Relaxed structures: Sc2HfNiCu2Al3

Biaxial strain was applied to Sc2HfNiCu2Al3 in the (001) plane. Positive strain is tensile. Indices refer to the conventional cell of the ordered crystal (Amm2). On the hexagonal axes of the simpler crystal in which Sc and Hf aren't told apart, (001) is of the type {11-20}. The atoms and the rest of the lattice relaxed, so that the only stress is the imposed one.

Sc2HfNiCu2Al3 (Amm2), relaxed in PBEsol (VASP):
{"group": "Amm2", "cell": {"a": 3.609, "b": 11.729, "c": 6.753}, "sites": [["Al", "2b", 0.5, 0, 0.0408], ["Al", "4e", 0.5, 0.1224, 0.6715], ["Cu", "4e", 0.5, 0.1654, 0.2958], ["Hf", "2a", 0, 0, 0.3876], ["Ni", "2a", 0, 0, 0.7913], ["Sc", "4d", 0, 0.204, 0.9984]]}

Sc2HfNiCu2Al3 (Amm2), +1.2% biaxial strain in the (001) plane, relaxed in r2SCAN (VASP):
{"group": "Amm2", "cell": {"a": 3.703, "b": 11.888, "c": 6.684}, "sites": [["Al", "2b", 0.5, 0, 0.0379], ["Al", "4e", 0.5, 0.1205, 0.673], ["Cu", "4e", 0.5, 0.1648, 0.2961], ["Hf", "2a", 0, 0, 0.3853], ["Ni", "2a", 0, 0, 0.791], ["Sc", "4d", 0, 0.2049, 0.9993]]}

Sc2HfNiCu2Al3 (Amm2), +1.2% biaxial strain in the (001) plane, relaxed in PBEsol (VASP):
{"group": "Amm2", "cell": {"a": 3.652, "b": 11.87, "c": 6.681}, "sites": [["Al", "2b", 0.5, 0, 0.0399], ["Al", "4e", 0.5, 0.1221, 0.6722], ["Cu", "4e", 0.5, 0.165, 0.2958], ["Hf", "2a", 0, 0, 0.3869], ["Ni", "2a", 0, 0, 0.791], ["Sc", "4d", 0, 0.2041, 0.9987]]}

Sc2HfNiCu2Al3 (Amm2), +2.4% biaxial strain in the (001) plane, relaxed in r2SCAN (VASP):
{"group": "Amm2", "cell": {"a": 3.746, "b": 12.029, "c": 6.617}, "sites": [["Al", "2b", 0.5, 0, 0.0376], ["Al", "4e", 0.5, 0.1201, 0.6734], ["Cu", "4e", 0.5, 0.1645, 0.296], ["Hf", "2a", 0, 0, 0.3851], ["Ni", "2a", 0, 0, 0.7912], ["Sc", "4d", 0, 0.2047, 0.9992]]}

Sc2HfNiCu2Al3 (Amm2), +2.4% biaxial strain in the (001) plane, relaxed in PBEsol (VASP):
{"group": "Amm2", "cell": {"a": 3.696, "b": 12.01, "c": 6.612}, "sites": [["Al", "2b", 0.5, 0, 0.0393], ["Al", "4e", 0.5, 0.1219, 0.6727], ["Cu", "4e", 0.5, 0.1647, 0.2956], ["Hf", "2a", 0, 0, 0.3866], ["Ni", "2a", 0, 0, 0.7911], ["Sc", "4d", 0, 0.2039, 0.9988]]}

Sc2HfNiCu2Al3 (Amm2), +3.6% biaxial strain in the (001) plane, relaxed in r2SCAN (VASP):
{"group": "Amm2", "cell": {"a": 3.79, "b": 12.17, "c": 6.54}, "sites": [["Al", "2b", 0.5, 0, 0.0374], ["Al", "4e", 0.5, 0.1193, 0.6738], ["Cu", "4e", 0.5, 0.1645, 0.2955], ["Hf", "2a", 0, 0, 0.3854], ["Ni", "2a", 0, 0, 0.7923], ["Sc", "4d", 0, 0.2041, 0.9986]]}

Sc2HfNiCu2Al3 (Amm2), +3.6% biaxial strain in the (001) plane, relaxed in PBEsol (VASP):
{"group": "Amm2", "cell": {"a": 3.739, "b": 12.151, "c": 6.544}, "sites": [["Al", "2b", 0.5, 0, 0.0391], ["Al", "4e", 0.5, 0.1215, 0.673], ["Cu", "4e", 0.5, 0.1646, 0.2951], ["Hf", "2a", 0, 0, 0.3867], ["Ni", "2a", 0, 0, 0.7917], ["Sc", "4d", 0, 0.2036, 0.9986]]}

Sc2HfNiCu2Al3 (Amm2), +3.6% biaxial strain in the (001) plane, other dimensions held, relaxed in r2SCAN (VASP):
{"group": "Amm2", "cell": {"a": 3.79, "b": 12.17, "c": 6.755}, "sites": [["Al", "2b", 0.5, 0, 0.0372], ["Al", "4e", 0.5, 0.1195, 0.6733], ["Cu", "4e", 0.5, 0.1636, 0.2968], ["Hf", "2a", 0, 0, 0.3864], ["Ni", "2a", 0, 0, 0.7892], ["Sc", "4d", 0, 0.2043, 0.999]]}

Sc2HfNiCu2Al3 (Amm2), +3.6% biaxial strain in the (001) plane, other dimensions held, relaxed in PBEsol (VASP):
{"group": "Amm2", "cell": {"a": 3.739, "b": 12.151, "c": 6.753}, "sites": [["Al", "2b", 0.5, 0, 0.0391], ["Al", "4e", 0.5, 0.1212, 0.6725], ["Cu", "4e", 0.5, 0.1639, 0.2964], ["Hf", "2a", 0, 0, 0.3879], ["Ni", "2a", 0, 0, 0.7893], ["Sc", "4d", 0, 0.2035, 0.9985]]}
